Crystal record: BaInTe2F (P4/mmm)

This crystal was derived from BaScTe2F (P4/mmm) by replacing Sc by In.

The geometry is from r2SCAN (VASP, 520 eV cutoff) under symmetry constraints. Single-point runs followed with the hybrid HSE06 (VASP). Values from PBEsol (VASP) and the machine-learned potential PET-MAD-S 1.6 follow a separate relaxation.

Computing times, on virtual CPUs of a shared Intel Xeon server
Method | k-points | One run
r2SCAN (VASP) | 7×7×9 | 5 min on 2 CPUs
PBEsol (VASP) | 7×7×9 | 2.6 min on 1 CPU
r2SCAN+rVV10 (VASP) | 7×7×9 | 9.4 min on 2 CPUs
TASK (VASP) | 7×7×9 | 12 min on 1 CPU
HSE06 (VASP) | 6×6×8 | 6.2 min on 16 CPUs
HSEsol (VASP) | 4×4×5 | 4.3 min on 16 CPUs
PET-MAD-S 1.6 | n/a | under 1 s on 1 CPU
One run is the wall time to compute the 5-atom cell from scratch, at fixed geometry with those k-points, plus any analysis of its bands, orbitals and charges, which differs between methods. HSE06 (VASP) takes its exact exchange from every second k-point along each axis.

A machine-learned potential finds that this structure, once disturbed, distorts and gains at least 145 meV per atom. HSE06 tends to make a metal's bands too wide and its moments too large, so a GGA is often nearer to measurement. The density of states is a broadened average over interpolated bands, and can be 20% or more from the value at the Fermi level itself.

{"space_group": "P4/mmm (No. 123)", "abc_angstrom": [5.812, 5.812, 4.461], "angles": [90, 90, 90], "sites": [["F", "1c", 0.5, 0.5, 0], ["In", "1d", 0.5, 0.5, 0.5], ["Te", "2e", 0, 0.5, 0.5], ["Ba", "1a", 0, 0, 0]]}

At 0 K, PET-MAD-S 1.6 finds a vibration that is very soft or unstable.

Property | r2SCAN | HSE06 | PBEsol | PET-MAD-S 1.6
Formation energy (eV/atom) | −1.636 | n/a | −1.392 | −1.679
Volume per atom (Å³) | 30.14 | n/a | 29.32 | 29.77
Bulk modulus (GPa) | 46 | n/a | 47 | 48
Density of states at E_F (states/eV per atom) | 0.30 | 0.18 | 0.31 | n/a
Shear modulus (GPa) | 22 | n/a | 18 | 26
Debye temperature from elasticity (K) | 206 | n/a | 188 | 226

It has no band gap in r2SCAN, and the states at the Fermi level are mainly Te p. It has none in HSE06 either.